Relaxed structures: NbMnSi

In NbMnSi, every Nb atom was replaced by Pd, Hf or Ta. Each began in the structure of NbMnSi, and the atoms and the lattice relaxed within its symmetry.

PdMnSi (P-62m), spin-polarized, relaxed in PBEsol (Quantum ESPRESSO):
{"group": "P-62m", "cell": {"a": 6.189, "c": 3.589}, "sites": [["Mn", "3f", 0, 0.7498, 0], ["Pd", "3g", 0, 0.3989, 0.5], ["Si", "1b", 0, 0, 0.5], ["Si", "2c", "1/3", "2/3", 0]]}

PdMnSi (P-62m), held on the lattice of NbMnSi, spin-polarized, relaxed in PBEsol (Quantum ESPRESSO):
{"group": "P-62m", "cell": {"a": 6.363, "c": 3.436}, "sites": [["Mn", "3f", 0, 0.7449, 0], ["Pd", "3g", 0, 0.3953, 0.5], ["Si", "1b", 0, 0, 0.5], ["Si", "2c", "1/3", "2/3", 0]]}
